Relaxed structures: Ag2GeS3

In Ag2GeS3, a fraction x of the Ag atoms was replaced by Na. Every composition used one cell of 12 atoms with 4 of these sites, and the atoms and the lattice relaxed.

NaAg3Ge2S6 (P1), relaxed in PBE (GPAW):
12
Lattice="6.1063 -3.58 -0.0222 6.1162 3.5968 0.0369 0.008 0.0549 6.4877" pbc="T T T"
Ag 1.878 1.09 0.077
Ge 6.071 1.131 0.229
Ag 10.213 1.107 0.213
S 7.943 2.209 0.734
S 4.178 2.169 0.757
S 6.079 -1.025 1.124
Ag 10.334 -0.977 3.198
Na 2.036 -1.055 3.453
Ge 6.166 -1.11 3.512
S 8.106 -1.978 4.043
S 4.397 -2.269 4.112
S 5.966 1.026 4.366

NaAgGeS3 (P21), relaxed in PBE (GPAW):
{"group": "P2_1", "cell": {"a": 7.215, "b": 6.389, "c": 7.277, "beta": 118.85}, "sites": [["Ag", "2a", 0.2977, 0.994, 0.9885], ["Ge", "2a", 0.3494, 0.466, 0.3396], ["Na", "2a", 0.0222, 0.455, 0.6934], ["S", "2a", 0.0448, 0.3899, 0.3255], ["S", "2a", 0.3769, 0.8336, 0.3528], ["S", "2a", 0.3861, 0.3785, 0.0664]]}

Na3AgGe2S6 (P1), relaxed in PBE (GPAW):
12
Lattice="6.4028 -3.7383 -0.0111 6.4794 3.8682 -0.0053 -0.0099 0.0049 6.1695" pbc="T T T"
Ag 10.763 1.205 0.125
Ge 6.485 1.272 0.171
Na 2.124 1.212 0.369
S 8.428 2.229 0.616
S 4.669 2.455 0.622
S 6.23 -0.9 0.937
Ge 6.423 -1.147 3.25
Na 2.077 -1.181 3.41
Na 10.749 -0.987 3.395
S 8.299 -2.191 3.656
S 4.575 -2.18 3.79
S 6.431 1.011 4.027

Na2GeS3 (Cmc21), relaxed in PBE (GPAW):
{"group": "Cmc2_1", "cell": {"a": 13.261, "b": 7.836, "c": 5.953}, "sites": [["Ge", "4a", 0, 0.3378, 0.9781], ["Na", "8b", 0.1638, 0.1564, 0.4282], ["S", "4a", 0, 0.3827, 0.3627], ["S", "8b", 0.1415, 0.2018, 0.9099]]}
